Relaxed structures: InAl2GaAs3Sb

In InAl2GaAs3Sb, every As atom was replaced by N or P. Each began in the structure of InAl2GaAs3Sb, and the atoms and the lattice relaxed within its symmetry.

InAl2GaN3Sb (P1), relaxed in PBEsol:
16
Lattice="-6.1813 1.6245 0.0356 1.1611 3.2572 -6.1481 1.1569 -3.2557 -6.1479" pbc="T T T"
N 1.137 -0.004 -10.468
Al -0.712 -0.012 -10.375
In -4.247 0.037 -9.055
In -4.235 3.215 -9.069
N -1.826 0.032 -8.904
Al -1.405 1.625 -7.985
N 0.355 -1.652 -7.186
N 0.282 1.654 -7.174
Al 0.532 3.25 -6.162
Ga 0.578 0.008 -6.125
Sb -3.02 -1.62 -5.936
Sb -3.01 1.618 -5.949
Al -1.852 0.011 -4.201
N 0.005 0.005 -4.2
N -2.987 -0.037 -2.753
Ga -2.582 1.627 -1.798

InAl2GaP3Sb (P1), relaxed in PBEsol:
16
Lattice="-6.7284 2.0217 -0.0059 1.2175 4.0439 -6.91 1.2171 -4.044 -6.9101" pbc="T T T"
Al -1.172 -0.005 -11.953
P 1.181 -0.001 -11.724
In -4.836 -0.002 -10.365
P -2.319 -0.009 -9.899
Al -1.749 2.018 -8.757
P 0.536 -2.016 -8.169
P 0.542 2.015 -8.174
Al 0.997 4.042 -6.951
Ga 1.024 -0.001 -6.942
Sb -3.135 -2.021 -6.493
Sb -3.119 2.022 -6.514
Al -2.385 0.006 -5.046
P -0.033 0.001 -4.818
In -6.044 0.001 -3.459
P -3.525 0.009 -2.987
Ga -2.975 2.026 -1.807

InAl2GaP3Sb (P1), held on the lattice of InAl2GaAs3Sb, relaxed in r2SCAN:
16
Lattice="-6.9283 2.0849 -0.0046 1.2552 4.1702 -7.1221 1.2549 -4.1702 -7.1221" pbc="T T T"
Al -1.205 -0.003 -12.324
P 1.209 -0.001 -12.093
In -4.987 -0.001 -10.69
P -2.375 0 -10.215
Al -1.796 2.082 -9.016
P 0.55 -2.086 -8.415
P 0.548 2.086 -8.419
Al 1.039 4.169 -7.153
Ga 1.064 0 -7.143
Sb -3.213 -2.084 -6.687
Sb -3.199 2.085 -6.699
Al -2.459 0.003 -5.204
P -0.046 0.001 -4.967
In -6.238 0 -3.569
P -3.626 0 -3.091
Ga -3.057 2.088 -1.862

InAl2GaP3Sb (P1), held on the lattice of InAl2GaAs3Sb, relaxed in PBEsol:
16
Lattice="-6.9109 2.0809 -0.0037 1.2526 4.1615 -7.1048 1.2527 -4.1618 -7.1049" pbc="T T T"
Al -1.201 -0.003 -12.291
P 1.211 -0.002 -12.057
In -4.972 -0.001 -10.663
P -2.375 -0.003 -10.186
Al -1.792 2.078 -8.998
P 0.552 -2.079 -8.399
P 0.552 2.078 -8.402
Ga 1.062 -0.001 -7.128
Al 1.035 4.16 -7.138
Sb -3.203 -2.08 -6.672
Sb -3.19 2.081 -6.684
Al -2.451 0.004 -5.188
P -0.04 0.001 -4.952
In -6.221 0.001 -3.56
P -3.622 0.004 -3.079
Ga -3.05 2.084 -1.86
